Relaxed structures: NbBi

Biaxial strain was applied to NbBi in the (001) plane. Positive strain is tensile. The atoms and the rest of the lattice relaxed, so that the only stress is the imposed one.

NbBi (I41md), -1.6% biaxial strain in the (001) plane, relaxed in PBE (VASP):
{"group": "I4_1md", "cell": {"a": 3.793, "c": 12.841}, "sites": [["Bi", "4a", 0, 0, 0.1681], ["Nb", "4a", 0, 0, 0.7493]]}

NbBi (I41md), -0.8% biaxial strain in the (001) plane, relaxed in PBE (VASP):
{"group": "I4_1md", "cell": {"a": 3.824, "c": 12.646}, "sites": [["Bi", "4a", 0, 0, 0.169], ["Nb", "4a", 0, 0, 0.7484]]}

NbBi (I41md), +0.8% biaxial strain in the (001) plane, relaxed in PBE (VASP):
{"group": "I4_1md", "cell": {"a": 3.885, "c": 12.424}, "sites": [["Bi", "4a", 0, 0, 0.1702], ["Nb", "4a", 0, 0, 0.7472]]}

NbBi (I41md), +1.6% biaxial strain in the (001) plane, relaxed in PBE (VASP):
{"group": "I4_1md", "cell": {"a": 3.916, "c": 12.325}, "sites": [["Bi", "4a", 0, 0, 0.1708], ["Nb", "4a", 0, 0, 0.7466]]}

NbBi (I41md), +1.6% biaxial strain in the (001) plane, other dimensions held, relaxed in PBE (VASP):
{"group": "I4_1md", "cell": {"a": 3.916, "c": 12.531}, "sites": [["Bi", "4a", 0, 0, 0.17], ["Nb", "4a", 0, 0, 0.7474]]}
